Relaxed structures: MgLaRhSi2

Films of MgLaRhSi2 with (100) faces were cut to different thicknesses. Each has the bulk's composition, and bare surfaces. The in-plane lattice was held at the bulk's, and all atoms relaxed.

The (100) surface of MgLaRhSi2 (I-4m2), 4.1 Å film, relaxed in r2SCAN:
10
Lattice="10.8534 0 0 0 4.168 0 0 0 15.0607" pbc="T T F"
Mg 8.447 0 5.679
Si 10.016 2.084 6.324
La 4.838 2.084 6.646
Si 1.444 2.084 7.13
Rh 7.815 2.084 7.304
Rh 2.389 0 7.756
Si 6.871 0 7.93
La 10.264 0 8.414
Si 4.589 0 8.737
Mg 3.02 2.084 9.382

The (100) surface of MgLaRhSi2 (I-4m2), 4.1 Å film, relaxed in PBEsol:
10
Lattice="10.8136 0 0 0 4.122 0 0 0 15.0607" pbc="T T F"
Mg 8.364 0 5.652
Si 9.989 2.061 6.252
La 4.816 2.061 6.721
Si 1.442 2.061 7.096
Rh 7.831 2.061 7.323
Rh 2.424 0 7.738
Si 6.849 0 7.965
La 10.222 0 8.339
Si 4.582 0 8.808
Mg 2.957 2.061 9.408

The (100) surface of MgLaRhSi2 (I-4m2), 6.2 Å film, relaxed in r2SCAN:
15
Lattice="10.8534 0 0 0 4.168 0 0 0 17.1214" pbc="T T F"
Si 1.393 2.084 6.251
La 5.019 2.084 6.457
Mg 8.285 0 6.559
Rh 2.627 0 6.694
Si 9.828 2.084 6.717
La 0.183 0 8.561
Si 4.158 0 8.561
Si 6.6 0 8.561
Mg 2.647 2.084 8.561
Rh 8.08 2.084 8.561
Rh 2.627 0 10.428
Si 9.828 2.084 10.405
Mg 8.285 0 10.563
La 5.019 2.084 10.664
Si 1.393 2.084 10.871

The (100) surface of MgLaRhSi2 (I-4m2), 6.2 Å film, relaxed in PBEsol:
15
Lattice="10.8136 0 0 0 4.122 0 0 0 17.1214" pbc="T T F"
Si 1.396 2.061 6.254
Mg 8.23 0 6.548
La 5.042 2.061 6.497
Rh 2.612 0 6.698
Si 9.792 2.061 6.775
La 0.187 0 8.561
Si 4.148 0 8.561
Si 6.56 0 8.561
Mg 2.632 2.061 8.561
Rh 8.026 2.061 8.561
Si 9.792 2.061 10.346
Rh 2.612 0 10.423
Mg 8.23 0 10.574
La 5.042 2.061 10.625
Si 1.396 2.061 10.867

The (100) surface of MgLaRhSi2 (I-4m2), 8.2 Å film, relaxed in r2SCAN:
20
Lattice="10.8534 0 0 0 4.168 0 0 0 19.1821" pbc="T T F"
Mg 8.397 0 6.383
Si 1.47 2.084 6.447
La 4.774 2.084 6.505
Si 9.95 2.084 6.603
Rh 2.633 0 6.93
Si 6.53 0 8.2
Rh 8.109 2.084 8.295
La 0.161 0 8.571
Si 4.15 0 8.771
Mg 2.667 2.084 8.952
Mg 8.093 0 10.23
Si 9.576 2.084 10.411
La 5.588 2.084 10.611
Rh 2.682 0 10.887
Si 1.104 2.084 10.983
Rh 8.06 2.084 12.252
Si 4.523 0 12.579
Si 6.897 0 12.735
La 10.2 0 12.677
Mg 2.97 2.084 12.799

The (100) surface of MgLaRhSi2 (I-4m2), 8.2 Å film, relaxed in PBEsol:
20
Lattice="10.8136 0 0 0 4.122 0 0 0 19.1821" pbc="T T F"
Mg 8.333 0 6.359
Si 1.476 2.061 6.466
La 4.783 2.061 6.537
Si 9.905 2.061 6.654
Rh 2.64 0 6.952
Si 6.505 0 8.214
Rh 8.058 2.061 8.308
La 0.157 0 8.57
Si 4.152 0 8.8
Mg 2.652 2.061 8.947
Mg 8.059 0 10.235
Si 9.559 2.061 10.382
La 5.564 2.061 10.612
Rh 2.651 0 10.874
Si 1.098 2.061 10.968
Rh 8.046 2.061 12.23
Si 4.498 0 12.528
La 10.19 0 12.645
Si 6.883 0 12.716
Mg 2.927 2.061 12.823

The (100) surface of MgLaRhSi2 (I-4m2), 10.3 Å film, relaxed in r2SCAN:
25
Lattice="10.8534 0 0 0 4.168 0 0 0 21.2428" pbc="T T F"
Mg 8.286 0 6.331
Si 1.434 2.084 6.351
La 4.892 2.084 6.417
Si 9.848 2.084 6.589
Rh 2.649 0 6.849
Si 6.685 0 8.394
La 0.023 0 8.513
Rh 8.128 2.084 8.475
Si 4.253 0 8.642
Mg 2.716 2.084 8.744
Rh 2.731 0 10.621
Mg 8.096 0 10.621
Si 1.065 2.084 10.621
La 5.555 2.084 10.621
Si 9.541 2.084 10.621
Mg 2.716 2.084 12.499
Si 4.253 0 12.6
La 0.023 0 12.73
Si 6.685 0 12.849
Rh 8.128 2.084 12.768
Rh 2.649 0 14.394
Si 9.848 2.084 14.654
La 4.892 2.084 14.826
Mg 8.286 0 14.912
Si 1.434 2.084 14.892

The (100) surface of MgLaRhSi2 (I-4m2), 10.3 Å film, relaxed in PBEsol:
25
Lattice="10.8136 0 0 0 4.122 0 0 0 21.2428" pbc="T T F"
Mg 8.229 0 6.342
Si 1.433 2.061 6.385
La 4.919 2.061 6.481
Si 9.806 2.061 6.646
Rh 2.646 0 6.877
Si 6.654 0 8.415
La 0.022 0 8.536
Rh 8.095 2.061 8.495
Si 4.245 0 8.674
Mg 2.701 2.061 8.753
Rh 2.698 0 10.621
Mg 8.06 0 10.621
Si 1.058 2.061 10.621
La 5.528 2.061 10.621
Si 9.513 2.061 10.621
Mg 2.701 2.061 12.49
Si 4.245 0 12.569
La 0.022 0 12.707
Rh 8.095 2.061 12.748
Si 6.654 0 12.828
Rh 2.646 0 14.366
Si 9.806 2.061 14.596
La 4.919 2.061 14.762
Mg 8.229 0 14.901
Si 1.433 2.061 14.858
